Lu3Ta2N5O2 (I4/mmm)

This crystal was built from La3Ta2N5O2 (I4/mmm) by replacing La by Lu.

How was it computed?
We optimised the atoms and lattice with plane-wave r2SCAN in VASP, keeping the symmetry. We then ran the hybrid HSE06 (VASP) on the result. For comparison we relaxed it with PBEsol (VASP) and the machine-learned potential MACE-MPA-0.

Computing times, on virtual CPUs of a shared AMD EPYC server
Method | k-points | One run
r2SCAN (VASP) | 8×8×8 | 3.1 min on 12 CPUs
PBEsol (VASP) | 8×8×8 | 3.7 min on 6 CPUs
SCAN (VASP) | 8×8×8 | 4.2 min on 8 CPUs
HSE06 (VASP) | 4×4×4 | 74 min on 16 CPUs
MACE-MPA-0 | n/a | under 1 s on 1 CPU
One run is the wall time to compute the 12-atom cell from scratch, at fixed geometry with those k-points, plus any analysis of its bands, orbitals and charges, which differs between methods. Semilocal runs correct the energies, forces and stresses of HSE06 (VASP) for a coarse k-mesh, and a single run's time leaves them out.

A machine-learned potential finds that this structure, once disturbed, distorts and gains at least 255 meV per atom. The HSE06 k-mesh is coarse, which can put its gap about 0.05 eV off.

What does the calculation predict?
Property | Method and value
Band gap (eV) | r2SCAN gives 0.72, HSE06 gives 1.24, PBEsol gives 0.24
Formation energy (eV/atom) | r2SCAN gives −1.959, PBEsol gives −1.798, MACE-MPA-0 gives −1.828
Volume per atom (Å³) | r2SCAN gives 13.02, PBEsol gives 12.88, MACE-MPA-0 gives 13.06
Harmonic-mean electron mass (m_e) | r2SCAN gives 0.169
Harmonic-mean hole mass (m_e) | r2SCAN gives 0.86

In r2SCAN the gap is indirect; the valence edge is mainly N p and O p; the conduction edge is mainly Ta d and Lu d.

What is known of its stability?
At 0 K, MACE-MPA-0 finds it unstable, with imaginary vibration at the zone centre (down to 173i cm⁻¹).

Where are the atoms?
Tetragonal, I4/mmm (No. 139), with a = 4.014 Å, c = 19.393 Å
N 2b (0, 0, 1/2), 8g (0, 1/2, 0.1103)
O 4e (0, 0, 0.2879)
Lu 2a (0, 0, 0), 4e (0, 0, 0.1802)
Ta 4e (0, 0, 0.3980)

Ta has 5 N at 1.98 to 2.01 and 1 O at 2.13 Å.